Orthorhombic NbVReWS8 from first principles

This crystal was derived from NbMoRe2S8 (Pmm2; itself made from MoS2 by substitution) by replacing 50% of the Re by W in an ordered pattern, then replacing Mo by V. The last r2SCAN+D3(BJ) run on this cell left a force of 0.07 eV/Å, so it isn't at rest in the electronic state that this run found.

VASP relaxed the cell in r2SCAN+D3(BJ), with PBE PAW potentials (S, V_sv, Nb_sv, W_sv, Re), a 500 eV cutoff, Gaussian smearing of 0.1 eV. A copy was also relaxed with PBE+D3(BJ) (GPAW) and LDA (VASP).

Computing times, on virtual CPUs of a shared server
Method | k-points | One run
r2SCAN+D3(BJ) (VASP) | 10×3×6 | not given
r2SCAN+D3(BJ) (GPAW) | 10×3×6 | 4.3 min on 8 CPUs
PBE+D3(BJ) (GPAW) | 10×3×6 | 92 s on 8 CPUs
LDA (VASP) | 10×3×6 | not given
r2SCAN+rVV10 (VASP) | 10×3×6 | not given
One run is the wall time to compute the 12-atom cell from scratch, at fixed geometry with those k-points, plus any analysis of its bands, orbitals and charges, which differs between methods.

The density of states is a broadened average over interpolated bands, and can be 20% or more from the value at the Fermi level itself. The formation energy's elemental references include the S8 molecule.

The crystal is orthorhombic (Pmm2). Its primitive cell in fractional coordinates:
a, b, c = 3.232, 11.935, 5.532 Å; α, β, γ = 90°, 90°, 90°
S 0.5 0.3753 0.18
S 0.5 0.1257 0.8281
S 0.5 0.6247 0.18
S 0.5 0.8743 0.8281
S 0 0.3703 0.6591
S 0 0.1297 0.3319
S 0 0.6297 0.6591
S 0 0.8703 0.3319
Nb 0.5 0.5 0.8331
V 0 0.5 0.3391
W 0.5 0 0.1697
Re 0 0 0.6596

Method | Formation energy (eV/atom) | Volume per atom (Å³) | Density of states within 0.4 eV of E_F (states/eV per atom)
r2SCAN+D3(BJ) | −0.943 | 17.78 | 0.50
PBE+D3(BJ) | −0.907 | 17.03 | 0.52
LDA | −0.967 | 16.65 | 0.51

It has no band gap in r2SCAN+D3(BJ).